Relaxed structures: SiC

In SiC, every Si atom was replaced by Mo or Sn. Each began in the structure of SiC, and the atoms and the lattice relaxed within its symmetry.

MoC (P63mc), relaxed in PBEsol (VASP):
{"group": "P6_3mc", "cell": {"a": 3.529, "c": 8.682}, "sites": [["C", "2a", 0, 0, 0.0245], ["C", "2b", "1/3", "2/3", 0.7803], ["Mo", "2a", 0, 0, 0.276], ["Mo", "2b", "1/3", "2/3", 0.5431]]}
